Relaxed structures: BaGe2As2

Shear strain was applied to BaGe2As2 between [001] and [100]. The strain is the decrease of the right angle between them, in hundredths of a radian. Only the atoms relaxed in the strained cells.

BaGe2As2 (P42mc), relaxed in HSE06 (VASP):
{"group": "P4_2mc", "cell": {"a": 7.839, "c": 8.7}, "sites": [["As", "8f", 0.2308, 0.2464, 0.7554], ["Ba", "2a", 0, 0, 0.4983], ["Ba", "2c", 0, 0.5, 0.0233], ["Ge", "4e", 0.1636, 0.5, 0.608], ["Ge", "4e", 0.3347, 0.5, 0.3672]]}

BaGe2As2 (P42mc), relaxed in PBEsol (GPAW):
{"group": "P4_2mc", "cell": {"a": 7.816, "c": 8.636}, "sites": [["As", "8f", 0.2278, 0.2433, 0.7562], ["Ba", "2a", 0, 0, 0.4995], ["Ba", "2c", 0, 0.5, 0.0235], ["Ge", "4e", 0.1631, 0.5, 0.6075], ["Ge", "4e", 0.3344, 0.5, 0.3654]]}

BaGe2As2 (P42mc), relaxed in SOGGA11 (VASP):
{"group": "P4_2mc", "cell": {"a": 7.84, "c": 8.669}, "sites": [["As", "8f", 0.2258, 0.2448, 0.7568], ["Ba", "2a", 0, 0, 0.4995], ["Ba", "2c", 0, 0.5, 0.0299], ["Ge", "4e", 0.1636, 0.5, 0.605], ["Ge", "4e", 0.3352, 0.5, 0.3636]]}

BaGe2As2 (P42mc), +1.5% shear strain between [001] and [100], relaxed in HSE06 (VASP):
{"group": "Pm", "cell": {"a": 7.839, "b": 7.838, "c": 8.701, "beta": 90.86}, "sites": [["As", "2c", 0.2312, 0.2467, 0.2437], ["As", "2c", 0.2458, 0.2313, 0.7434], ["As", "2c", 0.7529, 0.2304, 0.7458], ["As", "2c", 0.7695, 0.2462, 0.2455], ["Ba", "1a", 0, 0, 0.0018], ["Ba", "1a", 0.4989, 0, 0.4768], ["Ba", "1a", 0.9984, 0, 0.5018], ["Ba", "1b", 0.0003, 0.5, 0.9766], ["Ge", "1b", 0.1648, 0.5, 0.391], ["Ge", "1b", 0.3356, 0.5, 0.6328], ["Ge", "1b", 0.6661, 0.5, 0.6327], ["Ge", "1b", 0.8376, 0.5, 0.393], ["Ge", "2c", 0.4995, 0.3347, 0.1327], ["Ge", "2c", 0.5003, 0.1636, 0.892]]}

BaGe2As2 (P42mc), +1.5% shear strain between [001] and [100], relaxed in PBEsol (GPAW):
{"group": "Pm", "cell": {"a": 7.816, "b": 7.816, "c": 8.636, "beta": 90.86}, "sites": [["As", "2c", 0.2282, 0.2436, 0.2431], ["As", "2c", 0.2425, 0.2281, 0.7428], ["As", "2c", 0.756, 0.2275, 0.7447], ["As", "2c", 0.7725, 0.2431, 0.2445], ["Ba", "1a", 0.0003, 0, 0.0006], ["Ba", "1a", 0.499, 0, 0.4764], ["Ba", "1a", 0.9986, 0, 0.5006], ["Ba", "1b", 0.0001, 0.5, 0.9764], ["Ge", "1b", 0.1643, 0.5, 0.3917], ["Ge", "1b", 0.3351, 0.5, 0.6352], ["Ge", "1b", 0.6662, 0.5, 0.6341], ["Ge", "1b", 0.8381, 0.5, 0.3934], ["Ge", "2c", 0.4994, 0.3344, 0.1345], ["Ge", "2c", 0.5005, 0.1631, 0.8925]]}

BaGe2As2 (P42mc), +1.5% shear strain between [001] and [100], relaxed in r2SCAN (VASP):
{"group": "Pm", "cell": {"a": 7.863, "b": 7.862, "c": 8.701, "beta": 90.86}, "sites": [["As", "2c", 0.2321, 0.247, 0.2439], ["As", "2c", 0.246, 0.2321, 0.7436], ["As", "2c", 0.7525, 0.2313, 0.746], ["As", "2c", 0.7687, 0.2465, 0.2457], ["Ba", "1a", 0.4991, 0, 0.4765], ["Ba", "1a", 0.9986, 0, 0.5018], ["Ba", "1a", 0, 0, 0.0018], ["Ba", "1b", 0.0004, 0.5, 0.9764], ["Ge", "1b", 0.1645, 0.5, 0.3909], ["Ge", "1b", 0.3353, 0.5, 0.6326], ["Ge", "1b", 0.6659, 0.5, 0.6323], ["Ge", "1b", 0.8378, 0.5, 0.393], ["Ge", "2c", 0.4996, 0.3347, 0.1325], ["Ge", "2c", 0.5002, 0.1634, 0.892]]}

BaGe2As2 (P42mc), +1.5% shear strain between [001] and [100], relaxed in SOGGA11 (VASP):
{"group": "Pm", "cell": {"a": 7.838, "b": 7.838, "c": 8.672, "beta": 90.86}, "sites": [["As", "2c", 0.226, 0.2447, 0.2427], ["As", "2c", 0.2437, 0.2264, 0.7426], ["As", "2c", 0.7545, 0.2257, 0.7441], ["As", "2c", 0.7741, 0.2444, 0.2441], ["Ba", "1a", 0.4987, 0, 0.4709], ["Ba", "1a", 0.9983, 0, 0.5008], ["Ba", "1a", 0, 0, 0.0007], ["Ba", "1b", 0, 0.5, 0.9707], ["Ge", "1b", 0.166, 0.5, 0.394], ["Ge", "1b", 0.3362, 0.5, 0.6371], ["Ge", "1b", 0.6659, 0.5, 0.6346], ["Ge", "1b", 0.839, 0.5, 0.3953], ["Ge", "2c", 0.499, 0.335, 0.1361], ["Ge", "2c", 0.5006, 0.1637, 0.8947]]}

BaGe2As2 (P42mc), +3% shear strain between [001] and [100], relaxed in HSE06 (VASP):
{"group": "Pm", "cell": {"a": 7.839, "b": 7.838, "c": 8.701, "beta": 91.72}, "sites": [["As", "2c", 0.2315, 0.247, 0.2428], ["As", "2c", 0.2451, 0.2318, 0.7421], ["As", "2c", 0.7522, 0.23, 0.747], ["As", "2c", 0.7698, 0.2461, 0.2465], ["Ba", "1a", 0.4979, 0, 0.4767], ["Ba", "1a", 0.9968, 0, 0.5021], ["Ba", "1a", 0, 0, 0.002], ["Ba", "1b", 0.0006, 0.5, 0.9763], ["Ge", "1b", 0.1659, 0.5, 0.39], ["Ge", "1b", 0.3365, 0.5, 0.633], ["Ge", "1b", 0.6669, 0.5, 0.6326], ["Ge", "1b", 0.8388, 0.5, 0.394], ["Ge", "2c", 0.499, 0.3348, 0.1327], ["Ge", "2c", 0.5006, 0.1636, 0.892]]}

BaGe2As2 (P42mc), +3% shear strain between [001] and [100], relaxed in PBEsol (GPAW):
{"group": "Pm", "cell": {"a": 7.816, "b": 7.816, "c": 8.637, "beta": 91.72}, "sites": [["As", "2c", 0.2287, 0.2439, 0.2424], ["As", "2c", 0.2418, 0.2284, 0.7419], ["As", "2c", 0.7553, 0.2271, 0.7455], ["As", "2c", 0.7727, 0.243, 0.2453], ["Ba", "1a", 0.0005, 0, 0.0008], ["Ba", "1a", 0.4978, 0, 0.4764], ["Ba", "1a", 0.997, 0, 0.5006], ["Ba", "1b", 0.0003, 0.5, 0.9763], ["Ge", "1b", 0.1655, 0.5, 0.391], ["Ge", "1b", 0.3359, 0.5, 0.6358], ["Ge", "1b", 0.6668, 0.5, 0.6336], ["Ge", "1b", 0.8394, 0.5, 0.3943], ["Ge", "2c", 0.4989, 0.3345, 0.1343], ["Ge", "2c", 0.5011, 0.1631, 0.8924]]}

BaGe2As2 (P42mc), +3% shear strain between [001] and [100], relaxed in r2SCAN (VASP):
{"group": "Pm", "cell": {"a": 7.863, "b": 7.862, "c": 8.702, "beta": 91.72}, "sites": [["As", "2c", 0.2324, 0.2473, 0.2429], ["As", "2c", 0.2454, 0.2325, 0.7424], ["As", "2c", 0.7517, 0.231, 0.7471], ["As", "2c", 0.7691, 0.2464, 0.2466], ["Ba", "1a", 0.4982, 0, 0.4764], ["Ba", "1a", 0.997, 0, 0.5022], ["Ba", "1a", 0.9999, 0, 0.0021], ["Ba", "1b", 0.0008, 0.5, 0.9759], ["Ge", "1b", 0.1657, 0.5, 0.3899], ["Ge", "1b", 0.336, 0.5, 0.6328], ["Ge", "1b", 0.6666, 0.5, 0.6321], ["Ge", "1b", 0.8392, 0.5, 0.394], ["Ge", "2c", 0.4992, 0.3347, 0.1325], ["Ge", "2c", 0.5005, 0.1634, 0.8921]]}

BaGe2As2 (P42mc), +3% shear strain between [001] and [100], relaxed in SOGGA11 (VASP):
{"group": "Pm", "cell": {"a": 7.838, "b": 7.838, "c": 8.672, "beta": 91.72}, "sites": [["As", "2c", 0.2259, 0.2453, 0.242], ["As", "2c", 0.2433, 0.2266, 0.7418], ["As", "2c", 0.7537, 0.2254, 0.7446], ["As", "2c", 0.7743, 0.2443, 0.2447], ["Ba", "1a", 0.0002, 0, 0.0007], ["Ba", "1a", 0.4977, 0, 0.4704], ["Ba", "1a", 0.9972, 0, 0.5007], ["Ba", "1b", 0.9995, 0.5, 0.9704], ["Ge", "1b", 0.1674, 0.5, 0.3937], ["Ge", "1b", 0.3372, 0.5, 0.6382], ["Ge", "1b", 0.6664, 0.5, 0.6338], ["Ge", "1b", 0.8405, 0.5, 0.3963], ["Ge", "2c", 0.4981, 0.3351, 0.1363], ["Ge", "2c", 0.5016, 0.1638, 0.8948]]}

BaGe2As2 (P42mc), +4.5% shear strain between [001] and [100], relaxed in HSE06 (VASP):
{"group": "Pm", "cell": {"a": 7.84, "b": 7.838, "c": 8.703, "beta": 92.58}, "sites": [["As", "2c", 0.232, 0.2473, 0.2419], ["As", "2c", 0.2445, 0.2323, 0.7408], ["As", "2c", 0.7515, 0.2297, 0.7482], ["As", "2c", 0.77, 0.246, 0.2475], ["Ba", "1a", 0.4968, 0, 0.4768], ["Ba", "1a", 0.9951, 0, 0.5025], ["Ba", "1a", 0.9997, 0, 0.0025], ["Ba", "1b", 0.0012, 0.5, 0.9758], ["Ge", "1b", 0.167, 0.5, 0.389], ["Ge", "1b", 0.3376, 0.5, 0.633], ["Ge", "1b", 0.6676, 0.5, 0.6325], ["Ge", "1b", 0.8402, 0.5, 0.3951], ["Ge", "2c", 0.4985, 0.3349, 0.1325], ["Ge", "2c", 0.5008, 0.1636, 0.892]]}

BaGe2As2 (P42mc), +4.5% shear strain between [001] and [100], relaxed in PBEsol (GPAW):
{"group": "Pm", "cell": {"a": 7.818, "b": 7.816, "c": 8.638, "beta": 92.58}, "sites": [["As", "2c", 0.2292, 0.2444, 0.2417], ["As", "2c", 0.241, 0.2287, 0.7409], ["As", "2c", 0.7546, 0.2268, 0.7463], ["As", "2c", 0.7729, 0.2429, 0.2461], ["Ba", "1a", 0.0006, 0, 0.0012], ["Ba", "1a", 0.4967, 0, 0.4763], ["Ba", "1a", 0.9955, 0, 0.5008], ["Ba", "1b", 0.0006, 0.5, 0.9761], ["Ge", "1b", 0.1667, 0.5, 0.3903], ["Ge", "1b", 0.3367, 0.5, 0.6365], ["Ge", "1b", 0.6673, 0.5, 0.6331], ["Ge", "1b", 0.8408, 0.5, 0.3954], ["Ge", "2c", 0.4983, 0.3345, 0.1341], ["Ge", "2c", 0.5016, 0.1631, 0.8924]]}

BaGe2As2 (P42mc), +4.5% shear strain between [001] and [100], relaxed in r2SCAN (VASP):
{"group": "Pm", "cell": {"a": 7.864, "b": 7.862, "c": 8.703, "beta": 92.58}, "sites": [["As", "2c", 0.2329, 0.2474, 0.242], ["As", "2c", 0.2446, 0.2331, 0.7411], ["As", "2c", 0.7509, 0.2307, 0.7483], ["As", "2c", 0.7694, 0.2463, 0.2477], ["Ba", "1a", 0.4971, 0, 0.4767], ["Ba", "1a", 0.9954, 0, 0.5026], ["Ba", "1a", 0.9996, 0, 0.0025], ["Ba", "1b", 0.0015, 0.5, 0.9755], ["Ge", "1b", 0.1669, 0.5, 0.3887], ["Ge", "1b", 0.337, 0.5, 0.6326], ["Ge", "1b", 0.6673, 0.5, 0.632], ["Ge", "1b", 0.8407, 0.5, 0.3951], ["Ge", "2c", 0.4987, 0.3348, 0.1323], ["Ge", "2c", 0.5006, 0.1634, 0.8921]]}

BaGe2As2 (P42mc), +4.5% shear strain between [001] and [100], relaxed in SOGGA11 (VASP):
{"group": "Pm", "cell": {"a": 7.84, "b": 7.838, "c": 8.674, "beta": 92.58}, "sites": [["As", "2c", 0.2262, 0.2457, 0.2414], ["As", "2c", 0.2427, 0.2272, 0.7408], ["As", "2c", 0.753, 0.2253, 0.7455], ["As", "2c", 0.7745, 0.2442, 0.2455], ["Ba", "1a", 0.0009, 0, 0.0008], ["Ba", "1a", 0.4969, 0, 0.4705], ["Ba", "1a", 0.996, 0, 0.501], ["Ba", "1b", 0.0005, 0.5, 0.9699], ["Ge", "1b", 0.1677, 0.5, 0.3928], ["Ge", "1b", 0.338, 0.5, 0.6383], ["Ge", "1b", 0.6666, 0.5, 0.6333], ["Ge", "1b", 0.8412, 0.5, 0.3974], ["Ge", "2c", 0.4975, 0.3352, 0.1362], ["Ge", "2c", 0.5023, 0.1637, 0.8949]]}
